Relaxed structures: AlBP2

In AlBP2, one P atom in 16 was replaced by Si or Te. All runs used one cell of 32 atoms, in which the atoms and the lattice relaxed.

AlBP2 (P-4m2), relaxed in PW91 (SIESTA):
{"group": "P-4m2", "cell": {"a": 3.525, "c": 5.258}, "sites": [["Al", "1a", 0, 0, 0], ["B", "1c", 0.5, 0.5, 0.5], ["P", "2g", 0, 0.5, 0.7091]]}

Si substituting for P in AlBP2 (P-4m2), 1 in 16, spin-polarized, relaxed in PBEsol (GPAW):
{"group": "Fmm2", "cell": {"a": 13.679, "b": 13.96, "c": 10.557}, "sites": [["Al", "8d", 0.1193, 0, 0.3674], ["Al", "8d", 0.1277, 0, 0.873], ["Al", "16e", 0.1253, 0.248, 0.3753], ["B", "8c", 0, 0.1246, 0.1217], ["B", "8c", 0, 0.13, 0.6294], ["B", "16e", 0.249, 0.1256, 0.6244], ["P", "4a", 0, 0, 0.0205], ["P", "8b", 0.25, 0.25, 0.0225], ["P", "8c", 0, 0.2493, 0.0228], ["P", "8d", 0.2451, 0, 0.5224], ["P", "16e", 0.1252, 0.1253, 0.2254], ["P", "16e", 0.1258, 0.127, 0.7313], ["Si", "4a", 0, 0, 0.5356]]}

Si substituting for P in AlBP2 (P-4m2), 1 in 16, spin-polarized, relaxed in PW91 (SIESTA):
{"group": "Fmm2", "cell": {"a": 13.914, "b": 14.168, "c": 10.63}, "sites": [["Al", "8d", 0.1201, 0, 0.3673], ["Al", "8d", 0.1273, 0, 0.8731], ["Al", "16e", 0.1252, 0.2483, 0.3754], ["B", "8c", 0, 0.1249, 0.122], ["B", "8c", 0, 0.1293, 0.629], ["B", "16e", 0.2491, 0.1257, 0.6246], ["P", "4a", 0, 0, 0.0196], ["P", "8b", 0.25, 0.25, 0.0211], ["P", "8c", 0, 0.2496, 0.0216], ["P", "8d", 0.2457, 0, 0.5213], ["P", "16e", 0.1253, 0.1255, 0.2268], ["P", "16e", 0.1257, 0.1268, 0.7323], ["Si", "4a", 0, 0, 0.5335]]}
